Relaxed structures: ZnS

In ZnS, every S atom was replaced by Se or Te. Each began in the structure of ZnS, and the atoms and the lattice relaxed within its symmetry.

ZnSe (P3m1), relaxed in r2SCAN:
{"group": "P3m1", "cell": {"a": 4.003, "c": 26.226}, "sites": [["Se", "1a", 0, 0, 0.0934], ["Se", "1a", 0, 0, 0.3438], ["Se", "1a", 0, 0, 0.5939], ["Se", "1b", "1/3", "2/3", 0.2186], ["Se", "1b", "1/3", "2/3", 0.4691], ["Se", "1b", "1/3", "2/3", 0.8438], ["Se", "1c", "2/3", "1/3", 0.7186], ["Se", "1c", "2/3", "1/3", 0.9687], ["Zn", "1a", 0, 0, 0.2501], ["Zn", "1a", 0, 0, 0.5004], ["Zn", "1a", 0, 0, 0.9999], ["Zn", "1b", "1/3", "2/3", 0.1249], ["Zn", "1b", "1/3", "2/3", 0.3753], ["Zn", "1b", "1/3", "2/3", 0.7501], ["Zn", "1c", "2/3", "1/3", 0.6251], ["Zn", "1c", "2/3", "1/3", 0.8752]]}

ZnSe (P3m1), relaxed in PBEsol:
{"group": "P3m1", "cell": {"a": 3.98, "c": 26.077}, "sites": [["Se", "1a", 0, 0, 0.0934], ["Se", "1a", 0, 0, 0.3438], ["Se", "1a", 0, 0, 0.5939], ["Se", "1b", "1/3", "2/3", 0.2186], ["Se", "1b", "1/3", "2/3", 0.4691], ["Se", "1b", "1/3", "2/3", 0.8439], ["Se", "1c", "2/3", "1/3", 0.7186], ["Se", "1c", "2/3", "1/3", 0.9687], ["Zn", "1a", 0, 0, 0.2501], ["Zn", "1a", 0, 0, 0.5004], ["Zn", "1a", 0, 0, 0.9999], ["Zn", "1b", "1/3", "2/3", 0.1249], ["Zn", "1b", "1/3", "2/3", 0.3753], ["Zn", "1b", "1/3", "2/3", 0.7501], ["Zn", "1c", "2/3", "1/3", 0.6251], ["Zn", "1c", "2/3", "1/3", 0.8752]]}

ZnTe (P3m1), relaxed in r2SCAN:
{"group": "P3m1", "cell": {"a": 4.318, "c": 28.318}, "sites": [["Te", "1a", 0, 0, 0.0933], ["Te", "1a", 0, 0, 0.3438], ["Te", "1a", 0, 0, 0.5939], ["Te", "1b", "1/3", "2/3", 0.2185], ["Te", "1b", "1/3", "2/3", 0.4691], ["Te", "1b", "1/3", "2/3", 0.8438], ["Te", "1c", "2/3", "1/3", 0.7186], ["Te", "1c", "2/3", "1/3", 0.9686], ["Zn", "1a", 0, 0, 0.2501], ["Zn", "1a", 0, 0, 0.5005], ["Zn", "1a", 0, 0, 0.9999], ["Zn", "1b", "1/3", "2/3", 0.1248], ["Zn", "1b", "1/3", "2/3", 0.3754], ["Zn", "1b", "1/3", "2/3", 0.7501], ["Zn", "1c", "2/3", "1/3", 0.6252], ["Zn", "1c", "2/3", "1/3", 0.8753]]}

ZnSe (P3m1), held on the lattice of ZnS, relaxed in r2SCAN:
{"group": "P3m1", "cell": {"a": 3.808, "c": 24.936}, "sites": [["Se", "1a", 0, 0, 0.0933], ["Se", "1a", 0, 0, 0.3438], ["Se", "1a", 0, 0, 0.5939], ["Se", "1b", "1/3", "2/3", 0.2185], ["Se", "1b", "1/3", "2/3", 0.4691], ["Se", "1b", "1/3", "2/3", 0.8438], ["Se", "1c", "2/3", "1/3", 0.7186], ["Se", "1c", "2/3", "1/3", 0.9686], ["Zn", "1a", 0, 0, 0.2502], ["Zn", "1a", 0, 0, 0.5005], ["Zn", "1a", 0, 0, 0.9998], ["Zn", "1b", "1/3", "2/3", 0.1248], ["Zn", "1b", "1/3", "2/3", 0.3755], ["Zn", "1b", "1/3", "2/3", 0.7501], ["Zn", "1c", "2/3", "1/3", 0.6251], ["Zn", "1c", "2/3", "1/3", 0.8752]]}

ZnSe (P3m1), held on the lattice of ZnS, relaxed in PBEsol:
{"group": "P3m1", "cell": {"a": 3.785, "c": 24.785}, "sites": [["Se", "1a", 0, 0, 0.0933], ["Se", "1a", 0, 0, 0.3438], ["Se", "1a", 0, 0, 0.5939], ["Se", "1b", "1/3", "2/3", 0.2185], ["Se", "1b", "1/3", "2/3", 0.4691], ["Se", "1b", "1/3", "2/3", 0.8438], ["Se", "1c", "2/3", "1/3", 0.7186], ["Se", "1c", "2/3", "1/3", 0.9686], ["Zn", "1a", 0, 0, 0.2502], ["Zn", "1a", 0, 0, 0.5005], ["Zn", "1a", 0, 0, 0.9999], ["Zn", "1b", "1/3", "2/3", 0.1248], ["Zn", "1b", "1/3", "2/3", 0.3754], ["Zn", "1b", "1/3", "2/3", 0.7501], ["Zn", "1c", "2/3", "1/3", 0.6251], ["Zn", "1c", "2/3", "1/3", 0.8752]]}
